Relaxed structures: BaGa2

In BaGa2, a fraction x of the Ga atoms was replaced by Ge. Every composition used one cell of 12 atoms with 8 of these sites, and the atoms and the lattice relaxed.

BaGa2 (P6/mmm), relaxed in PBEsol (our DFT code):
{"group": "P6/mmm", "cell": {"a": 4.364, "c": 5.057}, "sites": [["Ba", "1a", 0, 0, 0], ["Ga", "2d", "1/3", "2/3", 0.5]]}

BaGa2 (P6/mmm), relaxed in WC (GPAW):
{"group": "P6/mmm", "cell": {"a": 4.394, "c": 5.053}, "sites": [["Ba", "1a", 0, 0, 0], ["Ga", "2d", "1/3", "2/3", 0.5]]}

BaGa2 (P6/mmm), relaxed in HISS+SOC (our DFT code):
{"group": "P6/mmm", "cell": {"a": 4.406, "c": 5.16}, "sites": [["Ba", "1a", 0, 0, 0], ["Ga", "2d", "1/3", "2/3", 0.5]]}

Ba2Ga3Ge (P6/mmm), relaxed in PBEsol (our DFT code):
{"group": "P6/mmm", "cell": {"a": 8.684, "c": 5.003}, "sites": [["Ba", "1a", 0, 0, 0], ["Ba", "3f", 0, 0.5, 0], ["Ga", "6m", 0.1664, 0.3328, 0.5], ["Ge", "2d", "1/3", "2/3", 0.5]]}

Ba2Ga3Ge (P6/mmm), relaxed in WC (GPAW):
{"group": "P6/mmm", "cell": {"a": 8.741, "c": 5.008}, "sites": [["Ba", "1a", 0, 0, 0], ["Ba", "3f", 0, 0.5, 0], ["Ga", "6m", 0.1665, 0.333, 0.5], ["Ge", "2d", "1/3", "2/3", 0.5]]}

Ba2Ga3Ge (P6/mmm), relaxed in HISS+SOC (our DFT code):
{"group": "P6/mmm", "cell": {"a": 8.717, "c": 5.134}, "sites": [["Ba", "1a", 0, 0, 0], ["Ba", "3f", 0, 0.5, 0], ["Ga", "6m", 0.1665, 0.333, 0.5], ["Ge", "2d", "1/3", "2/3", 0.5]]}

Ba2Ga3Ge (P6/mmm), relaxed in HSE06 (our DFT code):
{"group": "P6/mmm", "cell": {"a": 8.775, "c": 5.126}, "sites": [["Ba", "1a", 0, 0, 0], ["Ba", "3f", 0, 0.5, 0], ["Ga", "6m", 0.1664, 0.3329, 0.5], ["Ge", "2d", "1/3", "2/3", 0.5]]}

BaGaGe (P-6m2), relaxed in PBEsol (our DFT code):
{"group": "P-6m2", "cell": {"a": 4.308, "c": 5.015}, "sites": [["Ba", "1e", "2/3", "1/3", 0], ["Ga", "1b", 0, 0, 0.5], ["Ge", "1d", "1/3", "2/3", 0.5]]}

BaGaGe (P-6m2), relaxed in WC (GPAW):
{"group": "P-6m2", "cell": {"a": 4.337, "c": 5.012}, "sites": [["Ba", "1e", "2/3", "1/3", 0], ["Ga", "1b", 0, 0, 0.5], ["Ge", "1d", "1/3", "2/3", 0.5]]}

BaGaGe (P-6m2), relaxed in HISS+SOC (our DFT code):
{"group": "P-6m2", "cell": {"a": 4.307, "c": 5.14}, "sites": [["Ba", "1e", "2/3", "1/3", 0], ["Ga", "1b", 0, 0, 0.5], ["Ge", "1d", "1/3", "2/3", 0.5]]}

BaGaGe (P-6m2), relaxed in HSE06 (our DFT code):
{"group": "P-6m2", "cell": {"a": 4.341, "c": 5.124}, "sites": [["Ba", "1e", "2/3", "1/3", 0], ["Ga", "1b", 0, 0, 0.5], ["Ge", "1d", "1/3", "2/3", 0.5]]}

Ba4GaGe7 (P-6m2), relaxed in PBEsol (our DFT code):
{"group": "P-6m2", "cell": {"a": 8.79, "c": 4.84}, "sites": [["Ba", "1e", "2/3", "1/3", 0], ["Ba", "3j", 0.1632, 0.3265, 0], ["Ga", "1d", "1/3", "2/3", 0.5], ["Ge", "1b", 0, 0, 0.5], ["Ge", "3k", 0.0027, 0.5013, 0.5], ["Ge", "3k", 0.335, 0.1675, 0.5]]}

Ba4GaGe7 (P-6m2), relaxed in WC (GPAW):
{"group": "P-6m2", "cell": {"a": 8.847, "c": 4.846}, "sites": [["Ba", "1e", "2/3", "1/3", 0], ["Ba", "3j", 0.1636, 0.3271, 0], ["Ga", "1d", "1/3", "2/3", 0.5], ["Ge", "1b", 0, 0, 0.5], ["Ge", "3k", 0.0019, 0.5009, 0.5], ["Ge", "3k", 0.3346, 0.1673, 0.5]]}

Ba4GaGe7 (P-6m2), relaxed in HISS+SOC (our DFT code):
{"group": "P-6m2", "cell": {"a": 8.751, "c": 4.997}, "sites": [["Ba", "1e", "2/3", "1/3", 0], ["Ba", "3j", 0.162, 0.3241, 0], ["Ga", "1d", "1/3", "2/3", 0.5], ["Ge", "1b", 0, 0, 0.5], ["Ge", "3k", 0.0035, 0.5018, 0.5], ["Ge", "3k", 0.335, 0.1675, 0.5]]}

Ba4GaGe7 (P-6m2), relaxed in HSE06 (our DFT code):
{"group": "P-6m2", "cell": {"a": 8.836, "c": 4.965}, "sites": [["Ba", "1c", "1/3", "2/3", 0], ["Ba", "3j", 0.3421, 0.171, 0], ["Ga", "1b", 0, 0, 0.5], ["Ge", "1f", "2/3", "1/3", 0.5], ["Ge", "3k", 0.0016, 0.5008, 0.5], ["Ge", "3k", 0.1651, 0.3302, 0.5]]}

BaGe2 (P6/mmm), relaxed in WC (GPAW):
{"group": "P6/mmm", "cell": {"a": 4.462, "c": 4.789}, "sites": [["Ba", "1a", 0, 0, 0], ["Ge", "2d", "1/3", "2/3", 0.5]]}

BaGe2 (P6/mmm), relaxed in HISS+SOC (our DFT code):
{"group": "P6/mmm", "cell": {"a": 4.431, "c": 4.926}, "sites": [["Ba", "1a", 0, 0, 0], ["Ge", "2d", "1/3", "2/3", 0.5]]}
